MnFePd3Ni3 (P-4m2)

The starting structure is that of MnNi3 (Pm-3m), with half of the Mn replaced by Fe and half of the Ni replaced by Pd in one ordered arrangement.

How was it computed?
PBEsol: plane-wave DFT (VASP), gave the structure
PET-OMat-S: machine-learned potential, relaxed for itself

Computing times, on virtual CPUs of a shared server
Method | k-points | One run
PBEsol (VASP) | 10×10×5 | 2.6 min on 4 CPUs
PET-OMat-S | n/a | under 1 s on 1 CPU
One run is the wall time to compute the 8-atom cell from scratch, at fixed geometry with those k-points, plus any analysis of its bands, orbitals and charges, which differs between methods.

The density of states is a broadened average over interpolated bands, and can be 20% or more from the value at the Fermi level itself. The formation energy's elemental references include antiferromagnetic fcc Mn. The spins were started parallel, and another order may lie lower.

What does the calculation predict?
Property | PBEsol | PET-OMat-S
Formation energy (eV/atom) | −0.092 | −0.123
Spin moment per atom (μB) | 1.21 | n/a
Volume per atom (Å³) | 12.53 | 13.11
Bulk modulus (GPa) | n/a | 161
Density of states at E_F (states/eV per atom) | 0.68 | n/a

It has no band gap in PBEsol, and the states at the Fermi level are mainly Ni d and Pd d.

What is known of its stability?
At 0 K, PET-OMat-S finds no imaginary vibration in a supercell of 32 atoms.

Where are the atoms?
The crystal is tetragonal (P-4m2). Its primitive cell in extended XYZ format, in Å:
8
Lattice="-3.679 0 0 0 -3.679 0 0 0 7.4041" pbc="T T T"
Mn 0 0 3.702
Fe 0 0 0
Ni -1.84 -1.84 0
Ni 0 -1.84 1.727
Ni -1.84 0 5.678
Pd -1.84 0 1.754
Pd -1.84 -1.84 3.702
Pd 0 -1.84 5.65